Relaxed structures: BaSrBiSbO6

In BaSrBiSbO6, one Bi atom in 4 was replaced by Ti, Ge or Pb. All runs used one cell of 40 atoms, in which the atoms and the lattice relaxed.

BaSrBiSbO6 (R3), relaxed in r2SCAN+rVV10:
{"group": "R3", "cell": {"a": 6.032, "c": 14.404}, "sites": [["Ba", "3a", 0, 0, 0.0003], ["Bi", "3a", 0, 0, 0.749], ["O", "9b", 0.0326, 0.5757, 0.9984], ["O", "9b", 0.103, 0.3653, 0.8381], ["Sb", "3a", 0, 0, 0.2493], ["Sr", "3a", 0, 0, 0.4896]]}

Ti substituting for Bi in BaSrBiSbO6 (R3), 1 in 4, relaxed in r2SCAN:
{"group": "R3", "cell": {"a": 11.913, "c": 14.512}, "sites": [["Ba", "3a", 0, 0, 0.9996], ["Ba", "9b", 0.0101, 0.5061, 0.0014], ["Bi", "9b", 0.1667, 0.3349, 0.5835], ["O", "9b", 0.0319, 0.2453, 0.9882], ["O", "9b", 0.0359, 0.1486, 0.6663], ["O", "9b", 0.0504, 0.3816, 0.1488], ["O", "9b", 0.0643, 0.6721, 0.6905], ["O", "9b", 0.0755, 0.9094, 0.167], ["O", "9b", 0.1291, 0.6893, 0.1698], ["O", "9b", 0.1489, 0.1255, 0.8284], ["O", "9b", 0.1601, 0.0747, 0.3268], ["Sb", "3a", 0, 0, 0.7508], ["Sb", "9b", 0.0041, 0.5025, 0.7526], ["Sr", "3a", 0, 0, 0.5152], ["Sr", "9b", 0.1748, 0.3525, 0.8385], ["Ti", "3a", 0, 0, 0.2595]]}

Ti substituting for Bi in BaSrBiSbO6 (R3), 1 in 4, relaxed in PBEsol:
{"group": "R3", "cell": {"a": 11.867, "c": 14.467}, "sites": [["Ba", "3a", 0, 0, 0.999], ["Ba", "9b", 0.012, 0.5074, 0.0012], ["Bi", "9b", 0.1668, 0.3353, 0.5834], ["O", "9b", 0, 0.2868, 0.4807], ["O", "9b", 0.0321, 0.1481, 0.6657], ["O", "9b", 0.0332, 0.2433, 0.9859], ["O", "9b", 0.0638, 0.6752, 0.6923], ["O", "9b", 0.0752, 0.9105, 0.1677], ["O", "9b", 0.1314, 0.6896, 0.1713], ["O", "9b", 0.1489, 0.1284, 0.8296], ["O", "9b", 0.1603, 0.075, 0.3258], ["Sb", "3a", 0, 0, 0.7513], ["Sb", "9b", 0.0038, 0.5024, 0.7523], ["Sr", "3a", 0, 0, 0.5183], ["Sr", "9b", 0.1751, 0.3538, 0.8386], ["Ti", "3a", 0, 0, 0.258]]}

Ti substituting for Bi in BaSrBiSbO6 (R3), 1 in 4, relaxed in r2SCAN+rVV10:
{"group": "R3", "cell": {"a": 11.871, "c": 14.433}, "sites": [["Ba", "3a", 0, 0, 0.9996], ["Ba", "9b", 0.0099, 0.506, 0.0011], ["Bi", "9b", 0.1669, 0.3351, 0.5833], ["O", "9b", 0.0319, 0.2446, 0.9879], ["O", "9b", 0.0359, 0.1489, 0.666], ["O", "9b", 0.0497, 0.3809, 0.1489], ["O", "9b", 0.0643, 0.6726, 0.691], ["O", "9b", 0.075, 0.9097, 0.1676], ["O", "9b", 0.1294, 0.6896, 0.1704], ["O", "9b", 0.1488, 0.1262, 0.8285], ["O", "9b", 0.1611, 0.075, 0.3279], ["Sb", "3a", 0, 0, 0.7505], ["Sb", "9b", 0.0032, 0.502, 0.7521], ["Sr", "3a", 0, 0, 0.5135], ["Sr", "9b", 0.1749, 0.3526, 0.838], ["Ti", "3a", 0, 0, 0.2582]]}

Ge substituting for Bi in BaSrBiSbO6 (R3), 1 in 4, spin-polarized, relaxed in r2SCAN:
{"group": "R3", "cell": {"a": 11.927, "c": 14.534}, "sites": [["Ba", "3a", 0, 0, 0.0079], ["Ba", "9b", 0.006, 0.5017, 0.9983], ["Bi", "9b", 0.168, 0.8314, 0.5822], ["Ge", "3a", 0, 0, 0.2748], ["O", "9b", 0.0015, 0.7217, 0.0183], ["O", "9b", 0.0343, 0.2496, 0.9885], ["O", "9b", 0.0406, 0.15, 0.6685], ["O", "9b", 0.0538, 0.3862, 0.148], ["O", "9b", 0.0782, 0.8968, 0.1623], ["O", "9b", 0.1315, 0.6854, 0.1677], ["O", "9b", 0.1491, 0.1255, 0.8304], ["O", "9b", 0.1628, 0.0731, 0.3318], ["Sb", "3a", 0, 0, 0.7529], ["Sb", "9b", 0.167, 0.8305, 0.0841], ["Sr", "3a", 0, 0, 0.5191], ["Sr", "9b", 0.1761, 0.356, 0.8383]]}

Ge substituting for Bi in BaSrBiSbO6 (R3), 1 in 4, spin-polarized, relaxed in PBEsol:
{"group": "R3", "cell": {"a": 11.863, "c": 14.443}, "sites": [["Ba", "3a", 0, 0, 0.0029], ["Ba", "9b", 0.0108, 0.5058, 0.9992], ["Bi", "9b", 0.1681, 0.3363, 0.5828], ["Ge", "3a", 0, 0, 0.2608], ["O", "9b", 0.0004, 0.2853, 0.4802], ["O", "9b", 0.033, 0.243, 0.9868], ["O", "9b", 0.0349, 0.1493, 0.6661], ["O", "9b", 0.0603, 0.673, 0.6915], ["O", "9b", 0.0782, 0.9054, 0.1655], ["O", "9b", 0.1327, 0.6897, 0.1716], ["O", "9b", 0.1491, 0.1286, 0.8303], ["O", "9b", 0.1684, 0.0783, 0.3294], ["Sb", "3a", 0, 0, 0.7518], ["Sb", "9b", 0.1665, 0.8324, 0.084], ["Sr", "3a", 0, 0, 0.518], ["Sr", "9b", 0.1758, 0.3562, 0.8381]]}

Ge substituting for Bi in BaSrBiSbO6 (R3), 1 in 4, spin-polarized, relaxed in r2SCAN+rVV10:
{"group": "R3", "cell": {"a": 11.882, "c": 14.463}, "sites": [["Ba", "3a", 0, 0, 0.0067], ["Ba", "9b", 0.0066, 0.5023, 0.9984], ["Bi", "9b", 0.1681, 0.8314, 0.5823], ["Ge", "3a", 0, 0, 0.2722], ["O", "9b", 0.0345, 0.2491, 0.9879], ["O", "9b", 0.0402, 0.1502, 0.6682], ["O", "9b", 0.053, 0.3859, 0.1477], ["O", "9b", 0.0552, 0.6669, 0.6867], ["O", "9b", 0.0792, 0.8992, 0.1631], ["O", "9b", 0.1315, 0.6862, 0.1687], ["O", "9b", 0.1489, 0.1263, 0.8305], ["O", "9b", 0.1631, 0.0743, 0.3319], ["Sb", "3a", 0, 0, 0.7526], ["Sb", "9b", 0.167, 0.8308, 0.0841], ["Sr", "3a", 0, 0, 0.5174], ["Sr", "9b", 0.1762, 0.3564, 0.8376]]}

Pb substituting for Bi in BaSrBiSbO6 (R3), 1 in 4, spin-polarized, relaxed in r2SCAN:
{"group": "R3", "cell": {"a": 12.092, "c": 14.46}, "sites": [["Ba", "3a", 0, 0, 0.0009], ["Ba", "9b", 0.0013, 0.5012, 0.9996], ["Bi", "9b", 0.1668, 0.3337, 0.5845], ["O", "9b", 0.015, 0.7296, 0.0029], ["O", "9b", 0.0151, 0.2279, 0.0021], ["O", "9b", 0.0442, 0.1497, 0.6676], ["O", "9b", 0.0518, 0.3701, 0.1613], ["O", "9b", 0.0523, 0.8703, 0.1622], ["O", "9b", 0.1308, 0.6833, 0.1617], ["O", "9b", 0.1505, 0.1161, 0.8282], ["O", "9b", 0.186, 0.0632, 0.333], ["Pb", "3a", 0, 0, 0.2515], ["Sb", "3a", 0, 0, 0.7507], ["Sb", "9b", 0.0005, 0.4998, 0.7507], ["Sr", "3a", 0, 0, 0.5124], ["Sr", "9b", 0.1674, 0.3354, 0.8443]]}

Pb substituting for Bi in BaSrBiSbO6 (R3), 1 in 4, spin-polarized, relaxed in PBEsol:
{"group": "R3", "cell": {"a": 12.071, "c": 14.398}, "sites": [["Ba", "3a", 0, 0, 0.0006], ["Ba", "9b", 0.0015, 0.5012, 0.9992], ["Bi", "9b", 0.1668, 0.3335, 0.5844], ["O", "9b", 0.0152, 0.7269, 0.0016], ["O", "9b", 0.0156, 0.2257, 0.0008], ["O", "9b", 0.041, 0.1492, 0.6664], ["O", "9b", 0.0495, 0.3685, 0.1619], ["O", "9b", 0.0504, 0.8682, 0.1628], ["O", "9b", 0.1326, 0.6824, 0.1622], ["O", "9b", 0.1507, 0.1188, 0.8288], ["O", "9b", 0.1864, 0.0612, 0.3321], ["Pb", "3a", 0, 0, 0.2515], ["Sb", "3a", 0, 0, 0.7509], ["Sb", "9b", 0.0003, 0.4998, 0.7509], ["Sr", "3a", 0, 0, 0.5144], ["Sr", "9b", 0.1674, 0.3355, 0.8465]]}

Pb substituting for Bi in BaSrBiSbO6 (R3), 1 in 4, spin-polarized, relaxed in r2SCAN+rVV10:
{"group": "R3", "cell": {"a": 12.055, "c": 14.393}, "sites": [["Ba", "3a", 0, 0, 0.0008], ["Ba", "9b", 0.0014, 0.5013, 0.9996], ["Bi", "9b", 0.1668, 0.3336, 0.5842], ["O", "9b", 0.0142, 0.7291, 0.0035], ["O", "9b", 0.015, 0.2278, 0.0021], ["O", "9b", 0.0441, 0.15, 0.6677], ["O", "9b", 0.0515, 0.37, 0.1614], ["O", "9b", 0.0524, 0.8706, 0.1625], ["O", "9b", 0.131, 0.6833, 0.1621], ["O", "9b", 0.1505, 0.1166, 0.8285], ["O", "9b", 0.1856, 0.0633, 0.3332], ["Pb", "3a", 0, 0, 0.2514], ["Sb", "3a", 0, 0, 0.7507], ["Sb", "9b", 0.0005, 0.4998, 0.7507], ["Sr", "3a", 0, 0, 0.5113], ["Sr", "9b", 0.1676, 0.3357, 0.8431]]}
